Relaxed structures: Se

Biaxial strain was applied to pure Se in the (001) plane. Positive strain is tensile. The atoms and the rest of the lattice relaxed, so that the only stress is the imposed one.

Se (C2/c), -0.5% biaxial strain in the (001) plane, relaxed in rev-vdW-DF2 (VASP):
{"group": "C2/c", "cell": {"a": 19.933, "b": 10.24, "c": 9.0, "beta": 99.23}, "sites": [["Se", "8f", 0.0507, 0.1819, 0.4922], ["Se", "8f", 0.0567, 0.0049, 0.3198], ["Se", "8f", 0.0588, 0.3651, 0.8058], ["Se", "8f", 0.106, 0.4453, 0.2125], ["Se", "8f", 0.1392, 0.3267, 0.4419], ["Se", "8f", 0.1945, 0.1737, 0.1782], ["Se", "8f", 0.2061, 0.1926, 0.7734], ["Se", "8f", 0.2207, 0.0369, 0.9756]]}

Se (C2/c), +0.5% biaxial strain in the (001) plane, relaxed in rev-vdW-DF2 (VASP):
{"group": "C2/c", "cell": {"a": 20.133, "b": 10.343, "c": 8.944, "beta": 99.79}, "sites": [["Se", "8f", 0.0511, 0.1819, 0.4931], ["Se", "8f", 0.0564, 0.0057, 0.3203], ["Se", "8f", 0.0588, 0.3674, 0.8046], ["Se", "8f", 0.104, 0.4436, 0.211], ["Se", "8f", 0.1384, 0.3255, 0.4414], ["Se", "8f", 0.1948, 0.1746, 0.1775], ["Se", "8f", 0.207, 0.1918, 0.7707], ["Se", "8f", 0.2213, 0.0384, 0.9755]]}

Se (C2/c), +1% biaxial strain in the (001) plane, relaxed in r2SCAN+D3(BJ) (VASP):
{"group": "C2/c", "cell": {"a": 20.508, "b": 10.377, "c": 9.101, "beta": 100.3}, "sites": [["Se", "8f", 0.0515, 0.1835, 0.4863], ["Se", "8f", 0.0541, 0.0102, 0.3193], ["Se", "8f", 0.0557, 0.3759, 0.8098], ["Se", "8f", 0.104, 0.4426, 0.2211], ["Se", "8f", 0.1365, 0.3219, 0.4401], ["Se", "8f", 0.1982, 0.1729, 0.1692], ["Se", "8f", 0.2079, 0.1939, 0.776], ["Se", "8f", 0.2238, 0.0433, 0.9731]]}

Se (C2/c), +1% biaxial strain in the (001) plane, relaxed in rev-vdW-DF2 (VASP):
{"group": "C2/c", "cell": {"a": 20.233, "b": 10.395, "c": 8.915, "beta": 100.0}, "sites": [["Se", "8f", 0.0513, 0.182, 0.4937], ["Se", "8f", 0.0562, 0.0064, 0.3205], ["Se", "8f", 0.0587, 0.3689, 0.8045], ["Se", "8f", 0.1033, 0.4428, 0.2107], ["Se", "8f", 0.138, 0.325, 0.4416], ["Se", "8f", 0.195, 0.1751, 0.1774], ["Se", "8f", 0.2073, 0.1916, 0.7697], ["Se", "8f", 0.2215, 0.0392, 0.9756]]}

Se (C2/c), +1% biaxial strain in the (001) plane, other dimensions held, relaxed in r2SCAN+D3(BJ) (VASP):
{"group": "C2/c", "cell": {"a": 20.508, "b": 10.377, "c": 9.151, "beta": 100.04}, "sites": [["Se", "8f", 0.0516, 0.1839, 0.4861], ["Se", "8f", 0.0539, 0.0114, 0.3189], ["Se", "8f", 0.0552, 0.3766, 0.8115], ["Se", "8f", 0.105, 0.4432, 0.2235], ["Se", "8f", 0.1368, 0.3222, 0.4408], ["Se", "8f", 0.1986, 0.1728, 0.1695], ["Se", "8f", 0.2073, 0.1947, 0.7777], ["Se", "8f", 0.2234, 0.0436, 0.9731]]}

Se (C2/c), +1% biaxial strain in the (001) plane, other dimensions held, relaxed in rev-vdW-DF2 (VASP):
{"group": "C2/c", "cell": {"a": 20.233, "b": 10.395, "c": 8.972, "beta": 99.56}, "sites": [["Se", "8f", 0.0514, 0.1825, 0.4934], ["Se", "8f", 0.0559, 0.0079, 0.3199], ["Se", "8f", 0.0581, 0.3696, 0.8058], ["Se", "8f", 0.1046, 0.4433, 0.213], ["Se", "8f", 0.1383, 0.3254, 0.4419], ["Se", "8f", 0.1954, 0.1747, 0.1778], ["Se", "8f", 0.2066, 0.1931, 0.7719], ["Se", "8f", 0.2209, 0.0397, 0.9748]]}
